Monoclinic Ga3AlN3P from first principles

The starting structure is that of GaN (P6_3mc), with 1/4 of the N replaced by P and 1/4 of the Ga replaced by Al in one ordered arrangement.

PBEsol: plane-wave DFT (VASP), gave the structure
PET-MAD-S 1.6: machine-learned potential, relaxed for itself

Computing times, on virtual CPUs of a shared server
Method | k-points | One run
PBEsol (VASP) | 11×7×11 | 3.7 min on 4 CPUs
PET-MAD-S 1.6 | n/a | under 1 s on 1 CPU
One run is the wall time to compute the 8-atom cell from scratch, at fixed geometry with those k-points, plus any analysis of its bands, orbitals and charges, which differs between methods.

The density of states is a broadened average over interpolated bands, and can be 20% or more from the value at the Fermi level itself. The formation energy's elemental references include orthorhombic P.

{"space_group": "Cm (No. 8)", "abc_angstrom": [12.322, 3.331, 5.747], "angles": [90, 116.92, 90], "sites": [["N", "2a", 0.0697, 0, 0.7465], ["N", "2a", 0.8101, 0, 0.1464], ["N", "2a", 0.5514, 0, 0.2138], ["Al", "2a", 0.524, 0, 0.8518], ["P", "2a", 0.3178, 0, 0.6424], ["Ga", "2a", 0.2507, 0, 0.9411], ["Ga", "2a", 0.73, 0, 0.3729], ["Ga", "2a", 0.9963, 0, 0.3351]]}

Property | Method and value
Formation energy (eV/atom) | PBEsol gives −0.522, PET-MAD-S 1.6 gives −0.599
Volume per atom (Å³) | PBEsol gives 13.15, PET-MAD-S 1.6 gives 13.14
Bulk modulus (GPa) | PET-MAD-S 1.6 gives 152
Density of states at E_F (states/eV per atom) | PBEsol gives 0.02

It has no band gap in PBEsol.

At 0 K, PET-MAD-S 1.6 finds no imaginary vibration in a supercell of 16 atoms.